Relaxed structures: Hf3ZrSb2As2

The Zr and Hf atoms of Hf3ZrSb2As2 were arranged in different patterns on the sites that they share. All patterns used one cell of 16 atoms with 8 of these sites, and the atoms and the lattice relaxed.

Hf3ZrSb2As2 (P3m1), relaxed in r2SCAN (VASP):
{"group": "P3m1", "cell": {"a": 3.907, "c": 13.189}, "sites": [["As", "1c", "2/3", "1/3", 0.3909], ["As", "1c", "2/3", "1/3", 0.8951], ["Hf", "1a", 0, 0, 0.0004], ["Hf", "1a", 0, 0, 0.284], ["Hf", "1b", "1/3", "2/3", 0.4977], ["Sb", "1a", 0, 0, 0.6392], ["Sb", "1b", "1/3", "2/3", 0.1425], ["Zr", "1b", "1/3", "2/3", 0.7847]]}

Hf3ZrSb2As2 (P3m1), relaxed in PBEsol (VASP):
{"group": "P3m1", "cell": {"a": 3.865, "c": 13.144}, "sites": [["As", "1c", "2/3", "1/3", 0.1055], ["As", "1c", "2/3", "1/3", 0.609], ["Hf", "1a", 0, 0, 0.7159], ["Hf", "1a", 0, 0, 0.9999], ["Hf", "1b", "1/3", "2/3", 0.5021], ["Sb", "1a", 0, 0, 0.3603], ["Sb", "1b", "1/3", "2/3", 0.8577], ["Zr", "1b", "1/3", "2/3", 0.2152]]}

Hf3ZrSb2As2 (P-6m2), relaxed in PBEsol (VASP):
{"group": "P-6m2", "cell": {"a": 3.865, "c": 26.288}, "sites": [["As", "2h", "1/3", "2/3", 0.1244], ["As", "2h", "1/3", "2/3", 0.3761], ["Hf", "2g", 0, 0, 0.1778], ["Hf", "2i", "2/3", "1/3", 0.0709], ["Hf", "2i", "2/3", "1/3", 0.4289], ["Sb", "1a", 0, 0, 0], ["Sb", "1b", 0, 0, 0.5], ["Sb", "2i", "2/3", "1/3", 0.2487], ["Zr", "2g", 0, 0, 0.3212]]}

Hf3ZrSb2As2 (P-3m1), P-3m1 order with 20% unlike pairs, relaxed in PBEsol (VASP):
{"group": "P-3m1", "cell": {"a": 3.865, "c": 26.288}, "sites": [["As", "1a", 0, 0, 0], ["As", "1b", 0, 0, 0.5], ["As", "2c", 0, 0, 0.2518], ["Hf", "2d", "1/3", "2/3", 0.3047], ["Hf", "2d", "1/3", "2/3", 0.4467], ["Hf", "2d", "1/3", "2/3", 0.9464], ["Sb", "2d", "1/3", "2/3", 0.1245], ["Sb", "2d", "1/3", "2/3", 0.6242], ["Zr", "2d", "1/3", "2/3", 0.803]]}

Hf3ZrSb2As2 (P-3m1), P-3m1 order with 5% unlike pairs, relaxed in r2SCAN (VASP):
{"group": "P-3m1", "cell": {"a": 3.907, "c": 26.374}, "sites": [["As", "1a", 0, 0, 0], ["As", "1b", 0, 0, 0.5], ["As", "2c", 0, 0, 0.2517], ["Hf", "2d", "1/3", "2/3", 0.1982], ["Hf", "2d", "1/3", "2/3", 0.5532], ["Hf", "2d", "1/3", "2/3", 0.6949], ["Sb", "2d", "1/3", "2/3", 0.3759], ["Sb", "2d", "1/3", "2/3", 0.8725], ["Zr", "2d", "1/3", "2/3", 0.0546]]}

Hf3ZrSb2As2 (P-3m1), P-3m1 order with 5% unlike pairs, relaxed in PBEsol (VASP):
{"group": "P-3m1", "cell": {"a": 3.865, "c": 26.288}, "sites": [["As", "1a", 0, 0, 0], ["As", "1b", 0, 0, 0.5], ["As", "2c", 0, 0, 0.2514], ["Hf", "2d", "1/3", "2/3", 0.1979], ["Hf", "2d", "1/3", "2/3", 0.5533], ["Hf", "2d", "1/3", "2/3", 0.6952], ["Sb", "2d", "1/3", "2/3", 0.3757], ["Sb", "2d", "1/3", "2/3", 0.873], ["Zr", "2d", "1/3", "2/3", 0.0544]]}
